Relaxed structures: La2O3

Shear strain was applied to La2O3 between [1-100] and [11-20]. The strain is the decrease of the right angle between them, in hundredths of a radian. Only the atoms relaxed in the strained cells.

La2O3 (P-3m1), +2.25% shear strain between [1-100] and [11-20], relaxed in PBEsol (VASP):
{"group": "P-1", "cell": {"a": 3.867, "b": 3.905, "c": 6.036, "alpha": 90.0, "beta": 90.0, "gamma": 119.03}, "sites": [["La", "2i", 0.3333, 0.671, 0.7546], ["O", "1a", 0, 0, 0], ["O", "2i", 0.3333, 0.6687, 0.3539]]}

La2O3 (P-3m1), +4.5% shear strain between [1-100] and [11-20], relaxed in PBEsol (VASP):
{"group": "P-1", "cell": {"a": 3.829, "b": 3.906, "c": 6.036, "alpha": 90.0, "beta": 90.0, "gamma": 118.05}, "sites": [["La", "2i", 0.3333, 0.6755, 0.7545], ["O", "1a", 0, 0, 0], ["O", "2i", 0.333, 0.6704, 0.354]]}

La2O3 (P-3m1), +6.75% shear strain between [1-100] and [11-20], relaxed in PBEsol (VASP):
{"group": "P-1", "cell": {"a": 3.791, "b": 3.907, "c": 6.036, "alpha": 90.0, "beta": 90.0, "gamma": 117.07}, "sites": [["La", "2i", 0.3334, 0.6798, 0.7542], ["O", "1a", 0, 0, 0], ["O", "2i", 0.3325, 0.6722, 0.354]]}
